Tetragonal K2AlGaTe4 from first principles

K2AlGaTe4 was modelled from KTlTe2 (I4/mcm) by replacing 50% of the Tl by Al in an ordered pattern, then replacing Tl by Ga.

Structure relaxed by r2SCAN in our DFT code. Relaxed separately: the hybrid HSE06 (our DFT code), PBEsol (VASP) and the machine-learned potential SevenNet-0.

Computing times, on virtual CPUs of a shared AMD EPYC server
Method | k-points | One run
r2SCAN (our DFT code) | 4×4×4 | 39 s on 1 CPU
r2SCAN (VASP) | 4×4×4 | not given
PBEsol (VASP) | 4×4×4 | not given
r2SCAN+D3(BJ)-ATM (our DFT code) | 4×4×4 | 23 s on 1 CPU
HSE06 (our DFT code) | 3×3×3 | 72 s on 1 CPU
SevenNet-0 | n/a | under 1 s on 1 CPU
One run is the wall time to compute the 8-atom cell from scratch, at fixed geometry with those k-points, plus any analysis of its bands, orbitals and charges, which differs between methods. Semilocal runs correct the energies, forces and stresses of HSE06 (our DFT code) for a coarse k-mesh, and a single run's time leaves them out.

Spin-orbit coupling is left out of the properties listed below, though the crystal holds Te. The HSE06 k-mesh is coarse, which can put its gap about 0.05 eV off.

{"space_group": "I-42m (No. 121)", "abc_angstrom": [8.65, 8.65, 6.986], "angles": [90, 90, 90], "sites": [["K", "4c", 0, 0.5, 0], ["Te", "8i", 0.3365, 0.3365, 0.2504], ["Al", "2a", 0, 0, 0], ["Ga", "2b", 0, 0, 0.5]]}

Al has 4 Te at 2.65 Å; Ga has 4 Te at 2.66 Å.

Band gap (eV): r2SCAN gives 1.48, HSE06 gives 1.90, PBEsol gives 0.98
Formation energy (eV/atom): r2SCAN gives −0.904, HSE06 gives −0.872, PBEsol gives −0.710, SevenNet-0 gives −0.772
Volume per atom (Å³): r2SCAN gives 32.67, HSE06 gives 32.86, PBEsol gives 31.07, SevenNet-0 gives 33.74
Mean static permittivity: r2SCAN gives 9.4
Bulk modulus (GPa): HSE06 gives 19, PBEsol gives 21, SevenNet-0 gives 17
Harmonic-mean electron mass (m_e): r2SCAN gives 0.341, HSE06 gives 0.330, PBEsol gives 0.293
Harmonic-mean hole mass (m_e): r2SCAN gives 0.62, HSE06 gives 0.59, PBEsol gives 0.56
Mean electronic permittivity: r2SCAN gives 6.03

In r2SCAN the gap is indirect; the valence edge is mainly Te p; the conduction edge is mainly Te p and Ga s.

At 0 K, r2SCAN finds no imaginary vibration at the zone centre.